Relaxed structures: Ce2CdHgO6

Biaxial strain was applied to Ce2CdHgO6 in the (11-20) plane. Positive strain is tensile. The atoms and the rest of the lattice relaxed, so that the only stress is the imposed one.

Ce2CdHgO6 (R32), unstable to distortion according to a learned potential, relaxed in PBEsol (VASP):
{"group": "R32", "cell": {"a": 5.833, "c": 15.357}, "sites": [["Cd", "3b", 0, 0, 0.5], ["Ce", "6c", 0, 0, 0.2485], ["Hg", "3a", 0, 0, 0], ["O", "9d", 0, 0.6257, 0], ["O", "9e", 0, 0.3671, 0.5]]}

Ce2CdHgO6 (R32), +1.2% biaxial strain in the (11-20) plane, relaxed in PBEsol (VASP):
{"group": "C2", "cell": {"a": 10.225, "b": 5.755, "c": 6.201, "beta": 123.34}, "sites": [["Cd", "2a", 0, 0.1036, 0], ["Ce", "4c", 0.2486, 0.6005, 0.2456], ["Hg", "2b", 0, 0.5976, 0.5], ["O", "2a", 0, 0.731, 0], ["O", "2b", 0, 0.9771, 0.5], ["O", "4c", 0.1842, 0.2824, 0.0005], ["O", "4c", 0.1855, 0.4124, 0.4964]]}

Ce2CdHgO6 (R32), +2.4% biaxial strain in the (11-20) plane, relaxed in PBEsol (VASP):
{"group": "C2", "cell": {"a": 10.346, "b": 5.676, "c": 6.275, "beta": 123.34}, "sites": [["Cd", "2a", 0, 0.1079, 0], ["Ce", "4c", 0.2488, 0.6012, 0.2457], ["Hg", "2b", 0, 0.5953, 0.5], ["O", "2a", 0, 0.7294, 0], ["O", "2b", 0, 0.9801, 0.5], ["O", "4c", 0.1835, 0.4116, 0.4921], ["O", "4c", 0.1851, 0.2807, 0.0016]]}

Ce2CdHgO6 (R32), +3.6% biaxial strain in the (11-20) plane, relaxed in PBEsol (VASP):
{"group": "C2", "cell": {"a": 10.468, "b": 5.596, "c": 6.348, "beta": 123.34}, "sites": [["Cd", "2a", 0, 0.1107, 0], ["Ce", "4c", 0.249, 0.6017, 0.2458], ["Hg", "2b", 0, 0.5923, 0.5], ["O", "2a", 0, 0.7266, 0], ["O", "2b", 0, 0.9831, 0.5], ["O", "4c", 0.1831, 0.4128, 0.491], ["O", "4c", 0.1853, 0.2792, 0.0021]]}

Ce2CdHgO6 (R32), +3.6% biaxial strain in the (11-20) plane, other dimensions held, relaxed in PBEsol (VASP):
{"group": "C2", "cell": {"a": 10.468, "b": 5.833, "c": 6.348, "beta": 123.34}, "sites": [["Cd", "2a", 0, 0.1053, 0], ["Ce", "4c", 0.2486, 0.6005, 0.2456], ["Hg", "2b", 0, 0.5964, 0.5], ["O", "2a", 0, 0.7316, 0], ["O", "2b", 0, 0.976, 0.5], ["O", "4c", 0.1836, 0.2841, 0.9999], ["O", "4c", 0.1848, 0.4108, 0.496]]}
